Relaxed structures: YbAu4

In YbAu4, one Au atom in 24 was replaced by Li, Cd or In. All runs used one cell of 30 atoms, in which the atoms and the lattice relaxed.

YbAu4 (C2/m), relaxed in r2SCAN:
{"group": "C2/m", "cell": {"a": 9.443, "b": 4.274, "c": 6.678, "beta": 134.95}, "sites": [["Au", "4i", 0.0935, 0.5, 0.7915], ["Au", "4i", 0.1983, 0, 0.6048], ["Yb", "2a", 0, 0, 0]]}

YbAu4 (C2/m), relaxed in PBEsol:
{"group": "C2/m", "cell": {"a": 9.362, "b": 4.198, "c": 6.622, "beta": 134.96}, "sites": [["Au", "4i", 0.0956, 0.5, 0.7927], ["Au", "4i", 0.1974, 0, 0.6017], ["Yb", "2a", 0, 0, 0]]}

Li substituting for Au in YbAu4 (C2/m), 1 in 24, relaxed in r2SCAN:
30
Lattice="-3.3296 3.3296 -6.4251 3.3296 -3.3296 -6.4251 -6.6736 -6.6734 0" pbc="T T T"
Au -6.035 -4.668 -10.735
Yb -3.351 -3.302 -10.662
Au -0.629 -2.01 -10.732
Yb -6.666 -6.657 -8.591
Au -3.935 -5.357 -8.576
Au -1.325 -3.928 -8.572
Au 1.298 -2.707 -8.582
Au -7.975 -3.907 -8.49
Au -5.372 -2.696 -8.521
Au -2.715 -1.294 -8.527
Au -4.667 -7.296 -6.425
Au -1.988 -6.149 -6.425
Au -6.009 -4.671 -6.425
Au 0.584 -4.682 -6.425
Yb -3.317 -3.357 -6.425
Yb 3.264 -3.325 -6.425
Li -7.171 -2.213 -6.425
Au -0.623 -1.985 -6.425
Au -4.771 -0.691 -6.425
Au -2.001 0.656 -6.425
Au -7.975 -3.907 -4.36
Yb -6.666 -6.657 -4.26
Au -3.935 -5.357 -4.274
Au -1.325 -3.928 -4.278
Au -5.372 -2.696 -4.329
Au 1.298 -2.707 -4.268
Au -2.715 -1.294 -4.323
Yb -3.351 -3.302 -2.188
Au -6.035 -4.668 -2.116
Au -0.629 -2.01 -2.119

Li substituting for Au in YbAu4 (C2/m), 1 in 24, relaxed in PBEsol:
30
Lattice="-3.3069 3.3031 -6.3043 3.3069 -3.3031 -6.3043 -6.6181 -6.6105 0" pbc="T T T"
Au -5.978 -4.612 -10.526
Yb -3.32 -3.283 -10.477
Au -0.637 -1.999 -10.521
Yb -6.615 -6.596 -8.422
Au -3.927 -5.311 -8.418
Au -1.309 -3.919 -8.409
Au -5.327 -2.66 -8.371
Au 1.288 -2.669 -8.414
Au -2.677 -1.284 -8.383
Au -7.911 -3.888 -8.348
Au -4.617 -7.243 -6.304
Au -1.988 -6.045 -6.304
Au -5.958 -4.614 -6.304
Au 0.605 -4.628 -6.304
Yb -3.294 -3.317 -6.304
Yb 3.261 -3.298 -6.304
Li -7.14 -2.183 -6.304
Au -0.631 -1.98 -6.304
Au -4.687 -0.673 -6.304
Au -1.997 0.658 -6.304
Au -7.911 -3.888 -4.261
Yb -6.615 -6.596 -4.186
Au -3.927 -5.311 -4.191
Au -1.309 -3.919 -4.2
Au -5.327 -2.66 -4.237
Au 1.288 -2.669 -4.194
Au -2.677 -1.284 -4.225
Au -5.978 -4.612 -2.083
Yb -3.32 -3.283 -2.132
Au -0.637 -1.999 -2.087

Cd substituting for Au in YbAu4 (C2/m), 1 in 24, relaxed in r2SCAN:
30
Lattice="-3.3208 3.3425 -6.4295 3.3208 -3.3425 -6.4295 -6.6906 -6.7342 0" pbc="T T T"
Au -6.048 -4.724 -10.738
Yb -3.341 -3.313 -10.658
Au -0.635 -2.023 -10.717
Yb -6.675 -6.737 -8.581
Au -3.957 -5.39 -8.57
Au -1.332 -3.956 -8.565
Au -5.373 -2.738 -8.584
Au 1.307 -2.722 -8.598
Au -7.998 -4.017 -8.538
Au -2.723 -1.31 -8.535
Au -4.666 -7.37 -6.429
Au -2.014 -6.128 -6.429
Au -6.004 -4.758 -6.429
Au 0.567 -4.697 -6.429
Yb -3.344 -3.359 -6.429
Yb 3.234 -3.378 -6.429
Cd -7.26 -2.134 -6.429
Au -0.614 -2.015 -6.429
Au -4.727 -0.651 -6.429
Au -2.006 0.625 -6.429
Yb -6.675 -6.737 -4.278
Au -3.957 -5.39 -4.289
Au -7.998 -4.017 -4.321
Au -1.332 -3.956 -4.294
Au -5.373 -2.738 -4.275
Au 1.307 -2.722 -4.261
Au -2.723 -1.31 -4.324
Yb -3.341 -3.313 -2.2
Au -6.048 -4.724 -2.121
Au -0.635 -2.023 -2.142

Cd substituting for Au in YbAu4 (C2/m), 1 in 24, relaxed in PBEsol:
30
Lattice="-3.303 3.3146 -6.3038 3.303 -3.3146 -6.3038 -6.6414 -6.6645 0" pbc="T T T"
Au -5.993 -4.661 -10.52
Yb -3.315 -3.288 -10.458
Au -0.644 -2.012 -10.505
Yb -6.631 -6.668 -8.411
Au -3.95 -5.345 -8.405
Au -7.939 -3.986 -8.382
Au -1.315 -3.942 -8.398
Au -5.333 -2.695 -8.42
Au 1.295 -2.684 -8.421
Au -2.685 -1.294 -8.378
Au -4.626 -7.31 -6.304
Au -2.008 -6.034 -6.304
Au -5.957 -4.692 -6.304
Au 0.595 -4.644 -6.304
Yb -3.322 -3.324 -6.304
Yb 3.233 -3.344 -6.304
Cd -7.231 -2.1 -6.304
Au -0.631 -2.006 -6.304
Au -4.67 -0.65 -6.304
Au -2.001 0.639 -6.304
Yb -6.631 -6.668 -4.197
Au -3.95 -5.345 -4.203
Au -7.939 -3.986 -4.226
Au -1.315 -3.942 -4.209
Au -5.333 -2.695 -4.188
Au 1.295 -2.684 -4.187
Au -2.685 -1.294 -4.229
Au -5.993 -4.661 -2.087
Yb -3.315 -3.288 -2.15
Au -0.644 -2.012 -2.102

In substituting for Au in YbAu4 (C2/m), 1 in 24, relaxed in r2SCAN:
30
Lattice="-3.3186 3.3471 -6.4357 3.3186 -3.3471 -6.4357 -6.6869 -6.7441 0" pbc="T T T"
Au -6.048 -4.732 -10.748
Yb -3.341 -3.313 -10.676
Au -0.637 -2.024 -10.725
Yb -6.668 -6.754 -8.591
Au -3.96 -5.387 -8.575
Au -1.333 -3.955 -8.575
Au -5.372 -2.741 -8.622
Au 1.311 -2.72 -8.612
Au -2.723 -1.312 -8.551
Au -7.996 -4.038 -8.541
Au -4.658 -7.387 -6.436
Au -2.024 -6.107 -6.436
Au -5.985 -4.792 -6.436
Au 0.56 -4.691 -6.436
Yb 3.224 -3.39 -6.436
Yb -3.35 -3.35 -6.436
In -7.221 -2.177 -6.436
Au -0.613 -2.017 -6.436
Au -4.717 -0.631 -6.436
Au -2.009 0.612 -6.436
Yb -6.668 -6.754 -4.28
Au -3.96 -5.387 -4.296
Au -7.996 -4.038 -4.331
Au -1.333 -3.955 -4.296
Au 1.311 -2.72 -4.259
Au -2.723 -1.312 -4.32
Au -5.372 -2.741 -4.25
Yb -3.341 -3.313 -2.195
Au -6.048 -4.732 -2.123
Au -0.637 -2.024 -2.147

In substituting for Au in YbAu4 (C2/m), 1 in 24, relaxed in PBEsol:
30
Lattice="-3.3022 3.3186 -6.3121 3.3022 -3.3186 -6.3121 -6.6412 -6.674 0" pbc="T T T"
Au -5.995 -4.672 -10.535
Yb -3.315 -3.285 -10.474
Au -0.648 -2.012 -10.516
Au -5.331 -2.698 -8.454
Yb -6.628 -6.683 -8.423
Au -3.952 -5.346 -8.414
Au -7.942 -4.005 -8.388
Au -1.318 -3.94 -8.411
Au 1.297 -2.684 -8.438
Au -2.686 -1.294 -8.392
Au -4.621 -7.324 -6.312
Au -2.014 -6.019 -6.312
Au -5.943 -4.723 -6.312
Au 0.587 -4.642 -6.312
Yb 3.219 -3.357 -6.312
Yb -3.328 -3.318 -6.312
In -7.204 -2.134 -6.312
Au -0.629 -2.007 -6.312
Au -4.666 -0.635 -6.312
Au -2.002 0.63 -6.312
Yb -6.628 -6.683 -4.201
Au -3.952 -5.346 -4.21
Au -7.942 -4.005 -4.236
Au -1.318 -3.94 -4.214
Au -5.331 -2.698 -4.17
Au 1.297 -2.684 -4.186
Au -2.686 -1.294 -4.233
Yb -3.315 -3.285 -2.15
Au -5.995 -4.672 -2.09
Au -0.648 -2.012 -2.108
